In7N2PAs4 (Imm2)

The starting structure is that of InAs (F-43m), with 1/7 of the As replaced by P and 2/7 of the As replaced by N in one ordered arrangement.

Method
r2SCAN: meta-GGA DFT (our DFT code), gave the structure
PBEsol: plane-wave DFT (our DFT code), relaxed for itself
SevenNet-0: machine-learned potential, relaxed for itself

Computing times, on virtual CPUs of a shared AMD EPYC server
Method | k-points | One run
r2SCAN (our DFT code) | 6×6×6 | 3.7 min on 1 CPU
r2SCAN (VASP) | 6×6×6 | not given
PBEsol (our DFT code) | 6×6×6 | 2.4 min on 1 CPU
rMS-RPBEl (VASP) | 6×6×6 | not given
r2SCAN+D3(BJ) (our DFT code) | 6×6×6 | 2.2 min on 1 CPU
HSE12 (our DFT code) | 3×3×3 | 3 min on 2 CPUs
HSE06 (our DFT code) | 3×3×3 | 3.4 min on 2 CPUs
HSE06 (VASP) | 3×3×3 | not given
SevenNet-0 | n/a | under 1 s on 1 CPU
One run is the wall time to compute the 14-atom cell from scratch, at fixed geometry with those k-points, plus any analysis of its bands, orbitals and charges, which differs between methods. Semilocal runs correct the energies, forces and stresses of HSE12 (our DFT code), HSE06 (our DFT code) and HSE06 (VASP) for a coarse k-mesh, and a single run's time leaves them out.

The formation energy's elemental references include orthorhombic P. The hardness isn't simulated, but is estimated as 0.151 times the shear modulus, by Teter's empirical rule. In tests on known covalent crystals, that was typically within 20% of the measured hardness, and at times 50% off. It leaves out the hardening of real samples by alloying, dopants and other defects.

Structure
The crystal is orthorhombic (Imm2). Its primitive cell in fractional coordinates:
a, b, c = 4.089, 4.091, 20.106 Å; α, β, γ = 95.84°, 84.16°, 90°
N 0.4319 0.5681 0.1362
N 0.1387 0.8613 0.7226
P 0.5757 0.4243 0.8487
As 0.9978 0.0022 0.0044
As 0.866 0.134 0.268
As 0.2853 0.7147 0.4294
As 0.7046 0.2954 0.5908
In 0.4576 0.0424 0.0849
In 0.9064 0.5936 0.1873
In 0.3259 0.1741 0.3483
In 0.7447 0.7553 0.5105
In 0.1642 0.3358 0.6715
In 0.6133 0.8867 0.7734
In 0.038 0.462 0.9241

Properties
Method | Formation energy (eV/atom) | Bulk modulus (GPa) | Vickers hardness estimate (GPa) | Shear modulus (GPa)
r2SCAN | −0.156 | n/a | n/a | n/a
PBEsol | −0.001 | 71 | 4.3 | 29
SevenNet-0 | 0.001 | 56 | 2.4 | 16

Stability
At 0 K, PBEsol finds no imaginary vibration at the zone centre.